Relaxed structures: GaAlAsSb

Films of GaAlAsSb with (11-20) faces were cut to different thicknesses. Each has the bulk's composition, and bare surfaces. Indices refer to the conventional cell of the ordered crystal (R3m). The in-plane lattice was held at the bulk's, and all atoms relaxed.

GaAlAsSb (R3m), relaxed in LDA (VASP):
{"group": "R3m", "cell": {"a": 4.14, "c": 20.329}, "sites": [["Al", "3a", 0, 0, 0.0054], ["As", "3a", 0, 0, 0.3748], ["Ga", "3a", 0, 0, 0.4948], ["Sb", "3a", 0, 0, 0.875]]}

The (11-20) surface of GaAlAsSb (R3m), 4.1 Å film, relaxed in LDA (VASP):
8
Lattice="7.1856 0.0011 0 -2.3866 6.7624 0 0 0 15.0706" pbc="T T F"
Sb 1.025 4.368 6.109
As 5.786 0.981 6.376
Al -1.046 3.203 7.288
Ga 1.44 6.665 7.277
Ga 2.633 3.284 7.794
Al -2.239 6.584 7.782
As 4.593 4.362 8.694
Sb 2.218 0.987 8.962

The (11-20) surface of GaAlAsSb (R3m), 6.2 Å film, relaxed in LDA (VASP):
12
Lattice="7.1856 0.0011 0 -2.3866 6.7624 0 0 0 17.1413" pbc="T T F"
Sb 1.263 4.166 6.151
As 5.992 0.856 6.358
Ga 1.462 6.656 6.88
Al -1.07 3.205 6.997
Al 6.832 0.138 8.571
Sb 2.198 0.981 8.571
Ga 2.24 3.629 8.571
As 4.622 4.377 8.571
Al -1.07 3.205 10.144
Ga 1.462 6.656 10.261
As 5.992 0.856 10.783
Sb 1.263 4.166 10.99

The (11-20) surface of GaAlAsSb (R3m), 8.3 Å film, relaxed in LDA (VASP):
16
Lattice="7.1856 0.0011 0 -2.3866 6.7624 0 0 0 19.2119" pbc="T T F"
Sb 1.245 4.182 6.053
As 6.002 0.849 6.412
Ga 1.495 6.602 6.962
Al -0.993 3.184 7.093
Ga 2.352 3.535 8.364
Al 6.942 0.058 8.527
As 4.666 4.327 8.611
Sb 2.272 0.937 8.66
As 5.86 0.946 10.601
Sb 1.079 4.318 10.552
Al 5.749 3.439 10.684
Ga 3.545 0.153 10.848
Al -2.186 6.565 12.119
Ga 2.688 3.221 12.25
As 4.809 4.23 12.8
Sb 2.439 0.8 13.159
